Relaxed structures: Pb3Sn2S5

Films of Pb3Sn2S5 with (010) faces were cut to different thicknesses. Each has the bulk's composition, and bare surfaces. The in-plane lattice was held at the bulk's, and all atoms relaxed.

Pb3Sn2S5 (C2/m), relaxed in r2SCAN (VASP):
{"group": "C2/m", "cell": {"a": 13.216, "b": 5.911, "c": 9.348, "beta": 134.94}, "sites": [["Pb", "2b", 0, 0.5, 0], ["Pb", "4i", 0.2, 0.5, 0.8003], ["S", "2a", 0, 0, 0], ["S", "4i", 0.1061, 0.5, 0.4057], ["S", "4i", 0.1945, 0, 0.7887], ["Sn", "4i", 0.1024, 0, 0.4031]]}

Pb3Sn2S5 (C2/m), relaxed in PBEsol (GPAW):
{"group": "C2/m", "cell": {"a": 13.042, "b": 5.83, "c": 9.222, "beta": 134.98}, "sites": [["Pb", "2b", 0, 0.5, 0], ["Pb", "4i", 0.199, 0.5, 0.8004], ["S", "2a", 0, 0, 0], ["S", "4i", 0.1057, 0.5, 0.405], ["S", "4i", 0.1937, 0, 0.7886], ["Sn", "4i", 0.101, 0, 0.4003]]}

Pb3Sn2S5 (C2/m), relaxed in LDA (CP2K):
{"group": "C2/m", "cell": {"a": 12.894, "b": 5.762, "c": 9.118, "beta": 134.99}, "sites": [["Pb", "2b", 0, 0.5, 0], ["Pb", "4i", 0.1991, 0.5, 0.5976], ["S", "2a", 0, 0, 0], ["S", "4i", 0.1045, 0.5, 0.8052], ["S", "4i", 0.1948, 0, 0.5987], ["Sn", "4i", 0.1004, 0, 0.8013]]}

The (010) surface of Pb3Sn2S5 (C2/m), 5.8 Å film, relaxed in r2SCAN (VASP):
20
Lattice="9.3555 -0.0019 0 -0.0092 9.3493 0 0 0 15.9196" pbc="T T F"
Pb 0 0 6.502
Sn 5.594 1.849 6.549
Pb 1.892 3.743 6.499
Pb 7.454 5.605 6.499
Sn 3.752 7.498 6.549
S 2.854 0.915 6.775
S 8.392 2.793 6.831
S 4.673 4.674 6.777
S 0.954 6.554 6.831
S 6.492 8.433 6.775
S 0 0 9.142
S 5.636 1.878 9.089
S 1.819 3.759 9.145
S 7.527 5.588 9.145
S 3.71 7.469 9.089
Pb 2.781 0.931 9.42
Sn 8.435 2.822 9.37
Pb 4.673 4.674 9.418
Sn 0.912 6.525 9.37
Pb 6.566 8.416 9.42

The (010) surface of Pb3Sn2S5 (C2/m), 5.8 Å film, relaxed in PBEsol (GPAW):
20
Lattice="9.2259 0.0016 0 -0.0056 9.2221 0 0 0 15.9196" pbc="T T F"
Pb 0 0 6.525
Pb 1.859 3.678 6.524
Pb 7.362 5.545 6.524
Sn 5.521 1.84 6.576
Sn 3.7 7.383 6.576
S 2.813 0.899 6.755
S 8.271 2.759 6.798
S 4.61 4.612 6.755
S 0.95 6.465 6.798
S 6.407 8.325 6.755
S 5.565 1.854 9.121
S 3.655 7.369 9.121
S 0 0 9.165
S 1.797 3.713 9.165
S 7.423 5.511 9.165
Sn 8.315 2.773 9.344
Sn 0.905 6.451 9.344
Pb 2.751 0.933 9.396
Pb 4.61 4.612 9.394
Pb 6.469 8.29 9.396

The (010) surface of Pb3Sn2S5 (C2/m), 5.8 Å film, relaxed in LDA (CP2K):
20
Lattice="9.1189 0.0048 0 -0.0023 9.1179 0 0 0 15.9196" pbc="T T F"
Pb 0 0 6.54
Pb 1.83 3.639 6.539
Pb 7.287 5.484 6.539
Sn 5.462 1.826 6.557
Sn 3.654 7.297 6.557
S 2.772 0.897 6.785
S 8.182 2.731 6.84
S 4.558 4.561 6.785
S 0.934 6.392 6.84
S 6.344 8.226 6.785
S 0 0 9.135
S 5.495 1.835 9.079
S 1.786 3.665 9.135
S 7.331 5.458 9.135
S 3.622 7.288 9.079
Pb 2.728 0.922 9.381
Sn 8.215 2.74 9.363
Pb 4.558 4.561 9.379
Sn 0.902 6.383 9.363
Pb 6.388 8.2 9.381

The (010) surface of Pb3Sn2S5 (C2/m), 8.8 Å film, relaxed in r2SCAN (VASP):
30
Lattice="9.3555 -0.0019 0 -0.0092 9.3493 0 0 0 18.8393" pbc="T T F"
Pb 0 0 6.55
S 2.792 0.839 6.578
Sn 5.782 1.74 6.586
S 8.301 2.786 6.625
Pb 2.009 3.821 6.569
S 4.673 4.674 6.566
Pb 7.338 5.526 6.569
S 1.045 6.562 6.625
Sn 3.564 7.607 6.586
S 6.554 8.508 6.578
S 0 0 9.42
Pb 2.816 0.977 9.42
S 5.695 1.853 9.42
Sn 8.418 2.776 9.42
S 1.839 3.809 9.42
Pb 4.673 4.674 9.42
S 7.507 5.538 9.42
Sn 0.929 6.571 9.42
S 3.651 7.494 9.42
Pb 6.53 8.37 9.42
S 8.301 2.786 12.214
S 1.045 6.562 12.214
Pb 0 0 12.289
S 2.792 0.839 12.261
Sn 5.782 1.74 12.253
Pb 2.009 3.821 12.27
S 4.673 4.674 12.273
Pb 7.338 5.526 12.27
Sn 3.564 7.607 12.253
S 6.554 8.508 12.261

The (010) surface of Pb3Sn2S5 (C2/m), 8.8 Å film, relaxed in PBEsol (GPAW):
30
Lattice="9.2259 0.0016 0 -0.0056 9.2221 0 0 0 18.8393" pbc="T T F"
Pb 0 0 6.587
S 2.822 0.873 6.592
Sn 5.561 1.816 6.637
Pb 1.871 3.705 6.588
S 4.61 4.612 6.59
Pb 7.349 5.519 6.588
Sn 3.659 7.408 6.637
S 6.399 8.35 6.592
S 8.246 2.758 6.662
S 0.974 6.466 6.662
S 0 0 9.42
Pb 2.769 0.955 9.42
S 5.584 1.842 9.42
Sn 8.311 2.755 9.42
S 1.796 3.74 9.42
Pb 4.61 4.612 9.42
S 7.425 5.483 9.42
Sn 0.909 6.469 9.42
S 3.636 7.382 9.42
Pb 6.451 8.269 9.42
S 2.822 0.873 12.248
Sn 5.561 1.816 12.202
S 8.246 2.758 12.177
S 4.61 4.612 12.249
S 0.974 6.466 12.177
Sn 3.659 7.408 12.202
S 6.399 8.35 12.248
Pb 0 0 12.252
Pb 1.871 3.705 12.251
Pb 7.349 5.519 12.251

The (010) surface of Pb3Sn2S5 (C2/m), 8.8 Å film, relaxed in LDA (CP2K):
30
Lattice="9.1189 0.0048 0 -0.0023 9.1179 0 0 0 18.8393" pbc="T T F"
Pb 0 0 6.622
S 2.78 0.876 6.635
Pb 1.839 3.657 6.622
S 4.558 4.561 6.634
Pb 7.278 5.466 6.622
S 6.336 8.247 6.635
Sn 5.484 1.81 6.654
S 8.164 2.732 6.7
S 0.952 6.39 6.7
Sn 3.633 7.312 6.654
S 0 0 9.42
Pb 2.738 0.94 9.42
S 5.511 1.825 9.42
Sn 8.215 2.727 9.42
S 1.782 3.69 9.42
Pb 4.558 4.561 9.42
S 7.335 5.433 9.42
Sn 0.902 6.396 9.42
S 3.605 7.298 9.42
Pb 6.378 8.182 9.42
S 8.164 2.732 12.14
S 0.952 6.39 12.14
Pb 0 0 12.217
S 2.78 0.876 12.204
Sn 5.484 1.81 12.186
Pb 1.839 3.657 12.217
S 4.558 4.561 12.205
Pb 7.278 5.466 12.217
Sn 3.633 7.312 12.186
S 6.336 8.247 12.204

The (010) surface of Pb3Sn2S5 (C2/m), 11.7 Å film, relaxed in r2SCAN (VASP):
40
Lattice="9.3555 -0.0019 0 -0.0092 9.3493 0 0 0 21.7589" pbc="T T F"
Pb 0 0 6.329
Sn 5.565 1.853 6.307
Pb 1.899 3.734 6.327
Pb 7.447 5.613 6.327
Sn 3.781 7.495 6.307
S 2.86 0.921 6.529
S 4.673 4.674 6.537
S 6.486 8.426 6.529
S 8.401 2.793 6.614
S 0.945 6.555 6.614
S 5.636 1.883 8.856
S 3.71 7.465 8.856
S 0 0 8.993
S 1.824 3.752 8.999
S 7.522 5.595 8.999
Pb 2.817 0.926 9.222
Sn 8.407 2.805 9.155
Pb 4.673 4.674 9.223
Sn 0.939 6.543 9.155
Pb 6.529 8.421 9.222
Pb 0 0 12.536
Pb 1.856 3.748 12.537
Pb 7.49 5.6 12.537
Sn 5.622 1.867 12.604
Sn 3.725 7.48 12.604
S 2.849 0.921 12.76
S 4.673 4.674 12.765
S 6.497 8.426 12.76
S 8.392 2.789 12.903
S 0.954 6.558 12.903
S 5.628 1.879 15.145
S 3.719 7.468 15.145
S 0 0 15.222
S 1.813 3.753 15.23
S 7.533 5.595 15.23
Pb 2.774 0.94 15.432
Pb 4.673 4.674 15.43
Pb 6.572 8.408 15.432
Sn 8.463 2.819 15.452
Sn 0.883 6.528 15.452

The (010) surface of Pb3Sn2S5 (C2/m), 11.7 Å film, relaxed in PBEsol (GPAW):
40
Lattice="9.2259 0.0016 0 -0.0056 9.2221 0 0 0 21.7589" pbc="T T F"
Pb 0 0 6.474
Sn 5.508 1.841 6.474
Pb 1.869 3.67 6.474
Pb 7.352 5.554 6.474
Sn 3.713 7.383 6.474
S 2.816 0.902 6.608
S 4.61 4.612 6.612
S 6.405 8.321 6.608
S 8.274 2.758 6.695
S 0.946 6.466 6.695
S 5.566 1.857 9.046
S 3.655 7.367 9.046
S 0 0 9.151
S 1.797 3.71 9.154
S 7.424 5.514 9.154
Pb 2.781 0.927 9.315
Sn 8.294 2.76 9.261
Pb 4.61 4.612 9.316
Sn 0.927 6.464 9.261
Pb 6.439 8.297 9.315
Pb 0 0 12.443
Pb 1.829 3.685 12.444
Pb 7.391 5.539 12.444
Sn 5.542 1.854 12.498
Sn 3.678 7.37 12.498
S 2.813 0.902 12.605
S 4.61 4.612 12.608
S 6.407 8.322 12.605
S 8.27 2.756 12.713
S 0.95 6.467 12.713
S 0 0 15.147
S 5.562 1.855 15.064
S 3.658 7.368 15.064
S 1.795 3.71 15.151
S 7.426 5.514 15.151
Pb 2.742 0.942 15.285
Sn 8.329 2.773 15.284
Pb 4.61 4.612 15.285
Sn 0.892 6.451 15.284
Pb 6.479 8.282 15.285

The (010) surface of Pb3Sn2S5 (C2/m), 11.7 Å film, relaxed in LDA (CP2K):
40
Lattice="9.1189 0.0048 0 -0.0023 9.1179 0 0 0 21.7589" pbc="T T F"
Sn 5.451 1.828 6.533
Sn 3.665 7.295 6.533
Pb 0 0 6.553
Pb 1.839 3.629 6.554
Pb 7.278 5.494 6.554
S 2.772 0.9 6.675
S 4.558 4.561 6.678
S 6.344 8.223 6.675
S 8.185 2.731 6.769
S 0.931 6.392 6.769
S 5.495 1.836 9.086
S 3.622 7.286 9.086
S 0 0 9.193
S 1.786 3.664 9.194
S 7.331 5.459 9.194
Pb 2.749 0.92 9.336
Sn 8.2 2.73 9.316
Pb 4.558 4.561 9.337
Sn 0.917 6.393 9.316
Pb 6.368 8.203 9.336
Pb 0 0 12.421
Sn 5.477 1.836 12.443
Pb 1.81 3.641 12.422
Pb 7.307 5.481 12.422
Sn 3.639 7.286 12.443
S 2.773 0.898 12.564
S 4.558 4.561 12.566
S 6.344 8.225 12.564
S 8.182 2.73 12.672
S 0.934 6.393 12.672
S 5.492 1.836 14.99
S 3.625 7.287 14.99
S 0 0 15.081
S 1.786 3.662 15.084
S 7.331 5.461 15.084
Pb 2.72 0.932 15.205
Sn 8.226 2.739 15.226
Pb 4.558 4.561 15.206
Sn 0.891 6.384 15.226
Pb 6.397 8.19 15.205
